Relaxed structures: Ba2HfZrO6

In Ba2HfZrO6, one Ba atom in 8 was replaced by Na, Sr or Cd. All runs used one cell of 40 atoms, in which the atoms and the lattice relaxed.

Sr substituting for Ba in Ba2HfZrO6 (P4/mmm), 1 in 8, relaxed in PBE:
{"group": "I4mm", "cell": {"a": 8.419, "c": 16.842}, "sites": [["Ba", "2a", 0, 0, 0.125], ["Ba", "2a", 0, 0, 0.6247], ["Ba", "2a", 0, 0, 0.8752], ["Ba", "4b", 0, 0.5, 0.1248], ["Ba", "4b", 0, 0.5, 0.3752], ["Hf", "8c", 0.2492, 0.2492, 0.4997], ["O", "8c", 0.2465, 0.2465, 0.3754], ["O", "8c", 0.2499, 0.2499, 0.6245], ["O", "8d", 0, 0.2477, 0.4994], ["O", "8d", 0, 0.2479, 0.2503], ["O", "8d", 0, 0.2509, 0.751], ["O", "8d", 0, 0.2509, 0.999], ["Sr", "2a", 0, 0, 0.376], ["Zr", "8c", 0.2492, 0.2492, 0.2504]]}

Cd substituting for Ba in Ba2HfZrO6 (P4/mmm), 1 in 8, relaxed in PBE:
{"group": "I4mm", "cell": {"a": 8.424, "c": 16.876}, "sites": [["Ba", "2a", 0, 0, 0.1295], ["Ba", "2a", 0, 0, 0.6328], ["Ba", "2a", 0, 0, 0.8714], ["Ba", "4b", 0, 0.5, 0.1283], ["Ba", "4b", 0, 0.5, 0.3741], ["Cd", "2a", 0, 0, 0.4238], ["Hf", "8c", 0.2477, 0.2477, 0.9999], ["O", "8c", 0.2434, 0.2434, 0.8744], ["O", "8c", 0.2474, 0.2474, 0.6225], ["O", "8d", 0, 0.243, 0.4937], ["O", "8d", 0, 0.2485, 0.7479], ["O", "8d", 0, 0.2542, 0], ["O", "8d", 0, 0.2566, 0.2444], ["Zr", "8c", 0.2477, 0.2477, 0.2516]]}
